Crystal record: CuGaO2 (P4mm)

The starting structure is that of SnO (P4/nmm), with Sn replaced by equal parts of Cu and Ga in one ordered arrangement.

Method
We optimised the atoms and lattice with plane-wave PBE+D3(BJ) in VASP, keeping the symmetry.

Computing times, on virtual CPUs of a shared server
Method | k-points | One run
PBE+D3(BJ) (VASP) | 9×9×11 | not given
r2SCAN+D3(BJ) (GPAW) | 9×9×11 | 3.3 min on 2 CPUs
One run is the wall time to compute the 4-atom cell from scratch, at fixed geometry with those k-points, plus any analysis of its bands, orbitals and charges, which differs between methods.

A machine-learned potential finds that this structure, once disturbed, distorts and gains at least 217 meV per atom. The density of states is a broadened average over interpolated bands, and can be 20% or more from the value at the Fermi level itself. The Fermi velocity is from interpolated bands, which at times puts it 10 to 20% too low.

Structure
The crystal is tetragonal (P4mm). Its primitive cell in fractional coordinates:
a, b, c = 3.937, 3.937, 3.185 Å; α, β, γ = 90°, 90°, 90°
O 0.5 0 0.9896
O 0 0.5 0.9896
Cu 0.5 0.5 0.8974
Ga 0 0 0.1235

Properties
Property | PBE+D3(BJ)
Formation energy (eV/atom) | −0.742
Volume per atom (Å³) | 12.34
Density of states at E_F (states/eV per atom) | 0.36
Mean Fermi velocity (10⁵ m/s) | 5.2

It has no band gap in PBE+D3(BJ), and the states at the Fermi level are mainly Cu d and O p.

Experiment
A sample of this composition has been made, with a cell that fits R-3m (quoted by Cerutti Torres et al., 2024).